Relaxed structures: Pd6AuCu2Sn3

One point defect at a time was put into Pd6AuCu2Sn3: Cu vacancy; Cu-on-Sn antisite (next to 2 Au, 2 Cu and 8 Pd). The perfect cell has 24 atoms. Its lattice was held, and the atoms relaxed.

Pd6AuCu2Sn3 (Pmmm), relaxed in r2SCAN+D3(BJ)-ATM:
{"group": "Pmmm", "cell": {"a": 3.857, "b": 4.037, "c": 12.102}, "sites": [["Au", "1e", 0, 0.5, 0], ["Cu", "2r", 0, 0.5, 0.3374], ["Pd", "1b", 0.5, 0, 0], ["Pd", "1h", 0.5, 0.5, 0.5], ["Pd", "2s", 0.5, 0, 0.3374], ["Pd", "2t", 0.5, 0.5, 0.1758], ["Sn", "1c", 0, 0, 0.5], ["Sn", "2q", 0, 0, 0.1742]]}

A neutral Cu vacancy in Pd6AuCu2Sn3 (Pmmm), 24-atom cell, relaxed in r2SCAN:
23
Lattice="0 3.8709 4.0487 0 3.8709 -4.0487 -12.139 -3.8709 0" pbc="T T T"
Cu -8.045 0 -2.024
Pd -10.028 1.89 -2.024
Pd -6.051 1.869 -2.024
Pd -2.131 1.938 -2.024
Cu -4.116 3.871 -2.024
Au 0 3.871 -2.024
Sn -9.962 3.871 -0.067
Sn -6.125 3.871 -0.084
Pd -12.137 -1.935 0
Pd -8.043 -1.935 0
Sn -2.115 0 -0.003
Pd -12.137 1.935 0
Pd -8.043 1.935 0
Pd -4.099 1.935 0
Sn -2.115 3.871 0.003
Pd -4.099 5.806 0
Sn -9.962 0 0.067
Sn -6.125 0 0.084
Au -12.122 0 2.024
Pd -2.131 1.933 2.024
Pd -10.028 1.98 2.024
Pd -6.051 2.002 2.024
Cu -4.091 3.871 2.024

A neutral Cu vacancy in Pd6AuCu2Sn3 (Pmmm), 24-atom cell, relaxed in PBEsol:
23
Lattice="0 3.8539 4.016 0 3.8539 -4.016 -12.0476 -3.8539 0" pbc="T T T"
Cu -7.987 0 -2.008
Pd -6.006 1.848 -2.008
Pd -9.962 1.869 -2.008
Pd -2.106 1.926 -2.008
Cu -4.081 3.854 -2.008
Au -0.006 3.854 -2.008
Sn -9.885 3.854 -0.079
Sn -6.083 3.854 -0.096
Pd -12.042 -1.927 0
Pd -7.985 -1.927 0
Sn -2.099 0 -0.001
Pd -12.042 1.927 0
Pd -7.985 1.927 0
Pd -4.068 1.927 0
Sn -2.099 3.854 0.001
Pd -4.068 5.781 0
Sn -9.885 0 0.079
Sn -6.083 0 0.096
Au -12.03 0 2.008
Pd -2.106 1.928 2.008
Pd -9.962 1.985 2.008
Pd -6.006 2.006 2.008
Cu -4.055 3.854 2.008

A neutral Cu vacancy in Pd6AuCu2Sn3 (Pmmm), 24-atom cell, relaxed in r2SCAN+D3(BJ)-ATM:
23
Lattice="0 3.8567 4.0369 0 3.8567 -4.0369 -12.1022 -3.8567 0" pbc="T T T"
Cu -8.021 0 -2.018
Pd -9.995 1.886 -2.018
Pd -6.034 1.862 -2.018
Pd -2.125 1.931 -2.018
Cu -4.103 3.857 -2.018
Au 0.001 3.857 -2.018
Sn -9.932 3.857 -0.067
Sn -6.107 3.857 -0.086
Pd -12.099 -1.928 0
Pd -8.019 -1.928 0
Sn -2.109 0 -0.003
Pd -12.099 1.928 0
Pd -8.019 1.928 0
Pd -4.088 1.928 0
Sn -2.109 3.857 0.003
Pd -4.088 5.785 0
Sn -9.932 0 0.067
Sn -6.107 0 0.086
Au -12.087 0 2.018
Pd -2.125 1.925 2.018
Pd -9.995 1.971 2.018
Pd -6.034 1.995 2.018
Cu -4.079 3.857 2.018

A neutral Cu-on-Sn antisite (next to 2 Au, 2 Cu and 8 Pd) in Pd6AuCu2Sn3 (Pmmm), 24-atom cell, relaxed in r2SCAN:
24
Lattice="0 3.8709 4.0487 0 3.8709 -4.0487 -12.139 -3.8709 0" pbc="T T T"
Cu -8.138 0 -1.951
Pd -10.008 1.935 -2.024
Pd -6.076 1.935 -2.024
Pd -2.115 1.935 -2.024
Cu -4.093 3.871 -2.033
Au -12.048 0 -1.844
Pd -12.11 -2.086 0
Pd -8.079 -1.897 0
Cu -10.023 0 0
Sn -6.091 0 0
Sn -2.072 0 0
Pd -8.079 1.897 0
Pd -4.095 1.96 0
Pd -12.11 2.086 0
Sn -10 3.871 0
Sn -6.162 3.871 0
Sn -2.073 3.871 0
Pd -4.095 5.782 0
Au -12.048 0 1.844
Cu -8.138 0 1.951
Pd -10.008 1.935 2.024
Pd -6.076 1.935 2.024
Pd -2.115 1.935 2.024
Cu -4.093 3.871 2.033

A neutral Cu-on-Sn antisite (next to 2 Au, 2 Cu and 8 Pd) in Pd6AuCu2Sn3 (Pmmm), 24-atom cell, relaxed in PBEsol:
24
Lattice="0 3.8539 4.016 0 3.8539 -4.016 -12.0476 -3.8539 0" pbc="T T T"
Pd -9.941 1.927 -2.008
Pd -6.031 1.927 -2.008
Pd -2.091 1.927 -2.008
Cu -4.059 3.854 -2.015
Au -11.961 0 -1.882
Cu -8.078 0 -1.936
Pd -12.014 -2.017 0
Pd -8.024 -1.888 0
Cu -9.963 0 0
Sn -6.044 0 0
Sn -2.036 0 0
Pd -8.024 1.888 0
Pd -4.06 1.946 0
Pd -12.014 2.017 0
Sn -9.934 3.854 0
Sn -6.117 3.854 0
Sn -2.052 3.854 0
Pd -4.06 5.762 0
Au -11.961 0 1.882
Cu -8.078 0 1.936
Pd -9.941 1.927 2.008
Pd -6.031 1.927 2.008
Pd -2.091 1.927 2.008
Cu -4.059 3.854 2.015

A neutral Cu-on-Sn antisite (next to 2 Au, 2 Cu and 8 Pd) in Pd6AuCu2Sn3 (Pmmm), 24-atom cell, relaxed in r2SCAN+D3(BJ)-ATM:
24
Lattice="0 3.8567 4.0369 0 3.8567 -4.0369 -12.1022 -3.8567 0" pbc="T T T"
Pd -9.978 1.928 -2.018
Pd -6.059 1.928 -2.018
Pd -2.108 1.928 -2.018
Cu -4.081 3.857 -2.027
Au -12.013 0 -1.851
Cu -8.111 0 -1.948
Pd -12.072 -2.066 0
Pd -8.056 -1.888 0
Cu -9.997 0 0
Sn -6.071 0 0
Sn -2.064 0 0
Pd -8.056 1.888 0
Pd -4.082 1.952 0
Pd -12.072 2.066 0
Sn -9.97 3.857 0
Sn -6.144 3.857 0
Sn -2.065 3.857 0
Pd -4.082 5.761 0
Au -12.013 0 1.851
Cu -8.111 0 1.948
Pd -9.978 1.928 2.018
Pd -6.059 1.928 2.018
Pd -2.108 1.928 2.018
Cu -4.081 3.857 2.027
